Relaxed structures: InTe

One point defect at a time was put into InTe: In vacancy; Te vacancy; In-on-Te antisite. The perfect cell has 32 atoms. Its lattice was held, and the atoms relaxed.

A neutral In vacancy in InTe (Fm-3m), 32-atom cell, relaxed in r2SCAN (VASP):
{"group": "Im-3m", "cell": {"a": 12.462}, "sites": [["In", "6b", 0, 0, 0.5], ["In", "24h", 0, 0.2479, 0.2479], ["Te", "8c", 0.25, 0.25, 0.25], ["Te", "12d", 0, 0.25, 0.5], ["Te", "12e", 0, 0, 0.2525]]}

A neutral In vacancy in InTe (Fm-3m), 32-atom cell, relaxed in PBEsol (GPAW):
{"group": "Im-3m", "cell": {"a": 12.278}, "sites": [["In", "6b", 0, 0, 0.5], ["In", "24h", 0, 0.2482, 0.2482], ["Te", "8c", 0.25, 0.25, 0.25], ["Te", "12d", 0, 0.25, 0.5], ["Te", "12e", 0, 0, 0.251]]}

A neutral Te vacancy in InTe (Fm-3m), 32-atom cell, relaxed in r2SCAN (VASP):
31
Lattice="-6.2309 6.2309 6.2309 -6.2309 6.2309 -6.2309 -6.2309 -6.2309 6.2309" pbc="T T T"
Te -6.281 6.252 -3.155
In -6.247 3.145 -3.129
In -9.359 6.215 -3.081
Te -6.262 3.166 -0.08
In -6.238 0.056 -0.038
Te -3.125 0.11 -0.004
In -12.438 6.262 -0.014
Te -9.355 6.265 -0.018
In -6.268 6.263 -0.015
In -9.359 9.329 0.032
Te -12.435 9.403 -0.002
In -9.357 3.007 0.959
In -6.247 -3.085 3.103
Te -9.36 -3.022 3.095
In -9.358 0.012 3.094
Te -6.205 0.019 3.076
In -12.493 3.154 3.094
In -6.265 3.153 3.095
Te -12.455 6.324 3.082
In -9.357 5.289 3.241
Te -15.587 6.252 6.138
In -6.238 -6.176 6.192
In -9.36 -3.072 6.201
Te -6.224 -3.065 6.155
Te -9.356 0.03 6.218
Te -12.512 3.172 6.226
In -9.358 3.154 6.235
Te -9.371 -3.081 9.329
In -9.36 0.046 9.32
Te -12.493 0.097 9.312
Te -9.36 3.153 9.27

A neutral Te vacancy in InTe (Fm-3m), 32-atom cell, relaxed in PBEsol (GPAW):
31
Lattice="-6.1392 6.1392 6.1392 -6.1392 6.1392 -6.1392 -6.1392 -6.1392 6.1392" pbc="T T T"
In -6.152 3.111 -3.094
In -9.22 6.134 -3.017
Te -6.184 3.129 -0.075
In -6.148 0.066 -0.048
Te -3.079 0.1 0.003
Te -9.217 6.135 0.021
In -9.219 9.173 0.022
In -9.222 2.939 0.986
Te -9.22 -3.016 3.049
In -6.152 -3.029 3.045
Te -3.081 -3.032 3.033
Te -12.309 0.039 3.024
In -9.219 -0.018 3.035
Te -6.129 0.036 3.024
In -12.269 3.121 3.035
In -6.225 3.119 3.037
Te -12.257 6.228 3.028
In -9.221 5.169 3.217
In -6.148 -6.074 6.09
In -9.222 -3.018 6.118
Te -6.117 -3.011 6.067
In -12.312 0.044 6.112
In -6.122 0.044 6.112
Te -9.218 0.052 6.104
Te -12.309 3.132 6.117
Te -6.129 3.132 6.119
Te -15.357 6.153 6.056
In -9.219 3.12 6.174
Te -9.235 -3.036 9.191
In -9.222 0.038 9.174
Te -12.324 0.092 9.166
